Relaxed structures: Ta2SiGe

Hydrostatic pressure was applied to Ta2SiGe. The atoms and the lattice relaxed at each pressure.

Ta2SiGe (Pmmm), unstable to distortion according to a learned potential, relaxed in PBE (VASP):
{"group": "Pmmm", "cell": {"a": 3.578, "b": 3.844, "c": 4.78}, "sites": [["Ge", "1g", 0, 0.5, 0.5], ["Si", "1f", 0.5, 0.5, 0], ["Ta", "1a", 0, 0, 0], ["Ta", "1d", 0.5, 0, 0.5]]}

Ta2SiGe (Pmmm), at 1.5 GPa, relaxed in PBE (VASP):
{"group": "Pmmm", "cell": {"a": 3.569, "b": 3.836, "c": 4.761}, "sites": [["Ge", "1g", 0, 0.5, 0.5], ["Si", "1f", 0.5, 0.5, 0], ["Ta", "1a", 0, 0, 0], ["Ta", "1d", 0.5, 0, 0.5]]}

Ta2SiGe (Pmmm), at 3 GPa, relaxed in PBE (VASP):
{"group": "Pmmm", "cell": {"a": 3.562, "b": 3.827, "c": 4.742}, "sites": [["Ge", "1g", 0, 0.5, 0.5], ["Si", "1f", 0.5, 0.5, 0], ["Ta", "1a", 0, 0, 0], ["Ta", "1d", 0.5, 0, 0.5]]}

Ta2SiGe (Pmmm), at 6 GPa, relaxed in PBE (VASP):
{"group": "Pmmm", "cell": {"a": 3.546, "b": 3.812, "c": 4.706}, "sites": [["Ge", "1g", 0, 0.5, 0.5], ["Si", "1f", 0.5, 0.5, 0], ["Ta", "1a", 0, 0, 0], ["Ta", "1d", 0.5, 0, 0.5]]}
